Relaxed structures: Cd2ZnS2Se

A uniaxial stress strained Cd2ZnS2Se along [010]. Positive strain is tensile. Indices refer to the conventional cell of the ordered crystal (Imm2). The atoms and the rest of the lattice relaxed, so that the only stress is the imposed one.

Cd2ZnS2Se (Imm2), relaxed in PBEsol (VASP):
{"group": "Imm2", "cell": {"a": 4.069, "b": 12.158, "c": 5.795}, "sites": [["Cd", "4d", 0, 0.3317, 0.9928], ["S", "4d", 0, 0.1591, 0.2357], ["Se", "2b", 0, 0.5, 0.2778], ["Zn", "2a", 0, 0, 0.0152]]}

Cd2ZnS2Se (Imm2), -1.2% uniaxial strain along [010], relaxed in PBEsol (VASP):
{"group": "Imm2", "cell": {"a": 4.069, "b": 12.012, "c": 5.843}, "sites": [["Cd", "4d", 0, 0.3319, 0.9914], ["S", "4d", 0, 0.1592, 0.237], ["Se", "2b", 0, 0.5, 0.279], ["Zn", "2a", 0, 0, 0.0142]]}

Cd2ZnS2Se (Imm2), -2.4% uniaxial strain along [010], relaxed in PBEsol (VASP):
{"group": "Imm2", "cell": {"a": 4.069, "b": 11.866, "c": 5.89}, "sites": [["Cd", "4d", 0, 0.3323, 0.99], ["S", "4d", 0, 0.1594, 0.2381], ["Se", "2b", 0, 0.5, 0.2804], ["Zn", "2a", 0, 0, 0.0134]]}

Cd2ZnS2Se (Imm2), -3.6% uniaxial strain along [010], relaxed in PBEsol (VASP):
{"group": "Imm2", "cell": {"a": 4.07, "b": 11.72, "c": 5.935}, "sites": [["Cd", "4d", 0, 0.3326, 0.0115], ["S", "4d", 0, 0.1596, 0.7607], ["Se", "2b", 0, 0.5, 0.7182], ["Zn", "2a", 0, 0, 0.9874]]}

Cd2ZnS2Se (Imm2), -3.6% uniaxial strain along [010], other dimensions held, relaxed in PBEsol (VASP):
{"group": "Imm2", "cell": {"a": 4.069, "b": 11.72, "c": 5.795}, "sites": [["Cd", "4d", 0, 0.3324, 0.9883], ["S", "4d", 0, 0.1595, 0.2395], ["Se", "2b", 0, 0.5, 0.2824], ["Zn", "2a", 0, 0, 0.012]]}
